Relaxed structures: Ni3InN

In Ni3InN, one In atom in 8 was replaced by Al or Sc. All runs used one cell of 40 atoms, in which the atoms and the lattice relaxed.

Ni3InN (Pm-3m), relaxed in r2SCAN:
{"group": "Pm-3m", "cell": {"a": 3.837}, "sites": [["In", "1a", 0, 0, 0], ["N", "1b", 0.5, 0.5, 0.5], ["Ni", "3c", 0, 0.5, 0.5]]}

Ni3InN (Pm-3m), relaxed in r2SCAN+SOC:
{"group": "Pm-3m", "cell": {"a": 3.837}, "sites": [["In", "1a", 0, 0, 0], ["N", "1b", 0.5, 0.5, 0.5], ["Ni", "3c", 0, 0.5, 0.5]]}

Ni3InN (Pm-3m), relaxed in HSE06:
{"group": "Pm-3m", "cell": {"a": 3.829}, "sites": [["In", "1a", 0, 0, 0], ["N", "1b", 0.5, 0.5, 0.5], ["Ni", "3c", 0, 0.5, 0.5]]}

Al substituting for In in Ni3InN (Pm-3m), 1 in 8, relaxed in r2SCAN:
{"group": "Pm-3m", "cell": {"a": 7.65}, "sites": [["Al", "1a", 0, 0, 0], ["In", "1b", 0.5, 0.5, 0.5], ["In", "3c", 0, 0.5, 0.5], ["In", "3d", 0, 0, 0.5], ["N", "8g", 0.2496, 0.2496, 0.2496], ["Ni", "12i", 0, 0.2436, 0.2436], ["Ni", "12j", 0.2496, 0.2496, 0.5]]}

Al substituting for In in Ni3InN (Pm-3m), 1 in 8, relaxed in PBEsol:
{"group": "Pm-3m", "cell": {"a": 7.615}, "sites": [["Al", "1a", 0, 0, 0], ["In", "1b", 0.5, 0.5, 0.5], ["In", "3c", 0, 0.5, 0.5], ["In", "3d", 0, 0, 0.5], ["N", "8g", 0.2497, 0.2497, 0.2497], ["Ni", "12i", 0, 0.2436, 0.2436], ["Ni", "12j", 0.2497, 0.2497, 0.5]]}

Al substituting for In in Ni3InN (Pm-3m), 1 in 8, relaxed in r2SCAN+SOC:
{"group": "Pm-3m", "cell": {"a": 7.65}, "sites": [["Al", "1a", 0, 0, 0], ["In", "1b", 0.5, 0.5, 0.5], ["In", "3c", 0, 0.5, 0.5], ["In", "3d", 0, 0, 0.5], ["N", "8g", 0.2496, 0.2496, 0.2496], ["Ni", "12i", 0, 0.2437, 0.2437], ["Ni", "12j", 0.2495, 0.2495, 0.5]]}

Al substituting for In in Ni3InN (Pm-3m), 1 in 8, relaxed in HSE06:
{"group": "Pm-3m", "cell": {"a": 7.634}, "sites": [["Al", "1a", 0, 0, 0], ["In", "1b", 0.5, 0.5, 0.5], ["In", "3c", 0, 0.5, 0.5], ["In", "3d", 0, 0, 0.5], ["N", "8g", 0.2495, 0.2495, 0.2495], ["Ni", "12i", 0, 0.2452, 0.2452], ["Ni", "12j", 0.2494, 0.2494, 0.5]]}

Sc substituting for In in Ni3InN (Pm-3m), 1 in 8, relaxed in r2SCAN:
{"group": "Pm-3m", "cell": {"a": 7.674}, "sites": [["In", "1b", 0.5, 0.5, 0.5], ["In", "3c", 0, 0.5, 0.5], ["In", "3d", 0, 0, 0.5], ["N", "8g", 0.2494, 0.2494, 0.2494], ["Ni", "12i", 0, 0.2497, 0.2497], ["Ni", "12j", 0.2508, 0.2508, 0.5], ["Sc", "1a", 0, 0, 0]]}

Sc substituting for In in Ni3InN (Pm-3m), 1 in 8, relaxed in PBEsol:
{"group": "Pm-3m", "cell": {"a": 7.637}, "sites": [["In", "1b", 0.5, 0.5, 0.5], ["In", "3c", 0, 0.5, 0.5], ["In", "3d", 0, 0, 0.5], ["N", "8g", 0.2493, 0.2493, 0.2493], ["Ni", "12i", 0, 0.2497, 0.2497], ["Ni", "12j", 0.2509, 0.2509, 0.5], ["Sc", "1a", 0, 0, 0]]}

Sc substituting for In in Ni3InN (Pm-3m), 1 in 8, relaxed in r2SCAN+SOC:
{"group": "Pm-3m", "cell": {"a": 7.674}, "sites": [["In", "1b", 0.5, 0.5, 0.5], ["In", "3c", 0, 0.5, 0.5], ["In", "3d", 0, 0, 0.5], ["N", "8g", 0.2494, 0.2494, 0.2494], ["Ni", "12i", 0, 0.25, 0.25], ["Ni", "12j", 0.2507, 0.2507, 0.5], ["Sc", "1a", 0, 0, 0]]}

Sc substituting for In in Ni3InN (Pm-3m), 1 in 8, relaxed in HSE06:
{"group": "Pm-3m", "cell": {"a": 7.658}, "sites": [["In", "1b", 0.5, 0.5, 0.5], ["In", "3c", 0, 0.5, 0.5], ["In", "3d", 0, 0, 0.5], ["N", "8g", 0.2497, 0.2497, 0.2497], ["Ni", "12i", 0, 0.25, 0.25], ["Ni", "12j", 0.2505, 0.2505, 0.5], ["Sc", "1a", 0, 0, 0]]}
